Relaxed structures: MgCd2SeTe2

A uniaxial stress strained MgCd2SeTe2 along [1-100]. Positive strain is tensile. Indices refer to the conventional cell of the ordered crystal (P3m1). The atoms and the rest of the lattice relaxed, so that the only stress is the imposed one.

MgCd2SeTe2 (P3m1), relaxed in BLYP (Quantum ESPRESSO):
{"group": "P3m1", "cell": {"a": 4.627, "c": 11.357}, "sites": [["Cd", "1b", "1/3", "2/3", 0.3312], ["Cd", "1c", "2/3", "1/3", 0.6837], ["Mg", "1a", 0, 0, 0.9846], ["Se", "1c", "2/3", "1/3", 0.9259], ["Te", "1a", 0, 0, 0.2362], ["Te", "1b", "1/3", "2/3", 0.5884]]}

MgCd2SeTe2 (P3m1), -0.8% uniaxial strain along [1-100], relaxed in PBEsol (VASP):
{"group": "Cm", "cell": {"a": 7.685, "b": 4.491, "c": 10.945, "beta": 90.32}, "sites": [["Cd", "2a", 0.1671, 0.5, 0.3166], ["Cd", "2a", 0.3342, 0, 0.6675], ["Mg", "2a", 0.0004, 0, 0.0174], ["Se", "2a", 0.1661, 0.5, 0.0748], ["Te", "2a", 0.3326, 0, 0.4115], ["Te", "2a", 0.4997, 0.5, 0.7622]]}

MgCd2SeTe2 (P3m1), -0.8% uniaxial strain along [1-100], relaxed in BLYP (Quantum ESPRESSO):
{"group": "Cm", "cell": {"a": 7.949, "b": 4.642, "c": 11.375, "beta": 90.26}, "sites": [["Cd", "2a", 0.1672, 0.5, 0.316], ["Cd", "2a", 0.3341, 0, 0.6685], ["Mg", "2a", 0, 0, 0.0153], ["Se", "2a", 0.1662, 0.5, 0.0743], ["Te", "2a", 0.3328, 0, 0.4118], ["Te", "2a", 0.4997, 0.5, 0.764]]}

MgCd2SeTe2 (P3m1), -1.6% uniaxial strain along [1-100], relaxed in PBEsol (VASP):
{"group": "Cm", "cell": {"a": 7.623, "b": 4.508, "c": 10.964, "beta": 90.65}, "sites": [["Cd", "2a", 0.1675, 0.5, 0.3164], ["Cd", "2a", 0.3352, 0, 0.6671], ["Mg", "2a", 0.0006, 0, 0.0172], ["Se", "2a", 0.1653, 0.5, 0.0751], ["Te", "2a", 0.3319, 0, 0.4117], ["Te", "2a", 0.4995, 0.5, 0.7624]]}

MgCd2SeTe2 (P3m1), -1.6% uniaxial strain along [1-100], relaxed in BLYP (Quantum ESPRESSO):
{"group": "Cm", "cell": {"a": 7.885, "b": 4.657, "c": 11.392, "beta": 90.54}, "sites": [["Cd", "2a", 0.1676, 0.5, 0.3158], ["Cd", "2a", 0.3349, 0, 0.6682], ["Mg", "2a", 0.0001, 0, 0.0152], ["Se", "2a", 0.1658, 0.5, 0.0745], ["Te", "2a", 0.3322, 0, 0.412], ["Te", "2a", 0.4994, 0.5, 0.7643]]}

MgCd2SeTe2 (P3m1), -2.4% uniaxial strain along [1-100], relaxed in PBEsol (VASP) (doubtful):
{"group": "Cm", "cell": {"a": 7.561, "b": 4.527, "c": 10.983, "beta": 91.03}, "sites": [["Cd", "2a", 0.1679, 0.5, 0.3161], ["Cd", "2a", 0.3363, 0, 0.6669], ["Mg", "2a", 0.0008, 0, 0.017], ["Se", "2a", 0.1645, 0.5, 0.0753], ["Te", "2a", 0.3312, 0, 0.412], ["Te", "2a", 0.4994, 0.5, 0.7627]]}

MgCd2SeTe2 (P3m1), -2.4% uniaxial strain along [1-100], relaxed in BLYP (Quantum ESPRESSO):
{"group": "Cm", "cell": {"a": 7.82, "b": 4.674, "c": 11.408, "beta": 90.84}, "sites": [["Cd", "2a", 0.1681, 0.5, 0.3155], ["Cd", "2a", 0.3357, 0, 0.668], ["Mg", "2a", 0.0001, 0, 0.0151], ["Se", "2a", 0.1653, 0.5, 0.0746], ["Te", "2a", 0.3317, 0, 0.4122], ["Te", "2a", 0.4991, 0.5, 0.7646]]}

MgCd2SeTe2 (P3m1), -2.4% uniaxial strain along [1-100], other dimensions held, relaxed in PBEsol (VASP) (doubtful):
{"group": "Cm", "cell": {"a": 7.561, "b": 4.473, "c": 10.927, "beta": 90.0}, "sites": [["Cd", "2a", 0.1678, 0.5, 0.6845], ["Cd", "2a", 0.3359, 0, 0.3332], ["Mg", "2a", 0.0016, 0, 0.9826], ["Se", "2a", 0.1654, 0.5, 0.9253], ["Te", "2a", 0.3307, 0, 0.5879], ["Te", "2a", 0.4987, 0.5, 0.2366]]}

MgCd2SeTe2 (P3m1), -2.4% uniaxial strain along [1-100], other dimensions held, relaxed in BLYP (Quantum ESPRESSO):
{"group": "Cm", "cell": {"a": 7.82, "b": 4.626, "c": 11.359, "beta": 90.0}, "sites": [["Cd", "2a", 0.1679, 0.5, 0.6848], ["Cd", "2a", 0.3356, 0, 0.3321], ["Mg", "2a", 0.0007, 0, 0.9847], ["Se", "2a", 0.1656, 0.5, 0.9257], ["Te", "2a", 0.3313, 0, 0.5876], ["Te", "2a", 0.4989, 0.5, 0.235]]}
